Relaxed structures: Fe2ZnAl

One point defect at a time was put into Fe2ZnAl: Zn-on-Al antisite; Zn-on-Fe antisite; Zn vacancy. The perfect cell has 32 atoms. Its lattice was held, and the atoms relaxed.

A neutral Zn-on-Al antisite in Fe2ZnAl (P4/mmm), 32-atom cell, spin-polarized, relaxed in r2SCAN:
{"group": "I4/mmm", "cell": {"a": 10.279, "c": 7.68}, "sites": [["Al", "2b", 0, 0, 0.5], ["Al", "4c", 0, 0.5, 0], ["Al", "8h", 0.2495, 0.2495, 0], ["Fe", "16k", 0.1249, 0.3751, 0.25], ["Fe", "16m", 0.1253, 0.1253, 0.2513], ["Zn", "2a", 0, 0, 0], ["Zn", "8i", 0, 0.2478, 0], ["Zn", "8j", 0, 0.2503, 0.5]]}

A neutral Zn-on-Al antisite in Fe2ZnAl (P4/mmm), 32-atom cell, spin-polarized, relaxed in PBEsol:
{"group": "I4/mmm", "cell": {"a": 10.235, "c": 7.379}, "sites": [["Al", "2b", 0, 0, 0.5], ["Al", "4c", 0, 0.5, 0], ["Al", "8h", 0.2497, 0.2497, 0], ["Fe", "16k", 0.1251, 0.3749, 0.25], ["Fe", "16m", 0.1253, 0.1253, 0.2511], ["Zn", "2a", 0, 0, 0], ["Zn", "8i", 0, 0.248, 0], ["Zn", "8j", 0, 0.2503, 0.5]]}

A neutral Zn-on-Fe antisite in Fe2ZnAl (P4/mmm), 32-atom cell, spin-polarized, relaxed in r2SCAN:
{"group": "Fmmm", "cell": {"a": 7.68, "b": 14.536, "c": 14.536}, "sites": [["Al", "16j", 0.25, 0.25, 0.1243], ["Al", "16n", 0.247, 0, 0.1273], ["Fe", "4a", 0, 0, 0], ["Fe", "8c", 0, 0.25, 0.25], ["Fe", "8h", 0, 0.2494, 0.5], ["Fe", "8i", 0, 0, 0.25], ["Fe", "16m", 0, 0.1253, 0.125], ["Fe", "16m", 0, 0.1257, 0.3739], ["Zn", "4b", 0, 0, 0.5], ["Zn", "16k", 0.25, 0.1258, 0.25], ["Zn", "16o", 0.248, 0.1251, 0]]}

A neutral Zn-on-Fe antisite in Fe2ZnAl (P4/mmm), 32-atom cell, spin-polarized, relaxed in PBEsol:
{"group": "Fmmm", "cell": {"a": 7.379, "b": 14.474, "c": 14.474}, "sites": [["Al", "16j", 0.25, 0.25, 0.1243], ["Al", "16n", 0.2442, 0, 0.3721], ["Fe", "4b", 0, 0, 0.5], ["Fe", "8c", 0, 0.25, 0.25], ["Fe", "8h", 0, 0.2488, 0], ["Fe", "8i", 0, 0, 0.2495], ["Fe", "16m", 0, 0.1246, 0.1255], ["Fe", "16m", 0, 0.1257, 0.3751], ["Zn", "4a", 0, 0, 0], ["Zn", "16k", 0.25, 0.1257, 0.25], ["Zn", "16o", 0.2465, 0.1255, 0.5]]}

A neutral Zn vacancy in Fe2ZnAl (P4/mmm), 32-atom cell, spin-polarized, relaxed in r2SCAN:
{"group": "I4/mmm", "cell": {"a": 10.279, "c": 7.68}, "sites": [["Al", "8i", 0, 0.2265, 0], ["Al", "8j", 0, 0.2518, 0.5], ["Fe", "16k", 0.1247, 0.3753, 0.25], ["Fe", "16m", 0.1248, 0.1248, 0.2568], ["Zn", "2b", 0, 0, 0.5], ["Zn", "4c", 0, 0.5, 0], ["Zn", "8h", 0.2476, 0.2476, 0]]}

A neutral Zn vacancy in Fe2ZnAl (P4/mmm), 32-atom cell, spin-polarized, relaxed in PBEsol:
{"group": "I4/mmm", "cell": {"a": 10.235, "c": 7.379}, "sites": [["Al", "8i", 0, 0.2317, 0], ["Al", "8j", 0, 0.2513, 0.5], ["Fe", "16k", 0.1249, 0.3751, 0.25], ["Fe", "16m", 0.1246, 0.1246, 0.2554], ["Zn", "2b", 0, 0, 0.5], ["Zn", "4c", 0, 0.5, 0], ["Zn", "8h", 0.248, 0.248, 0]]}
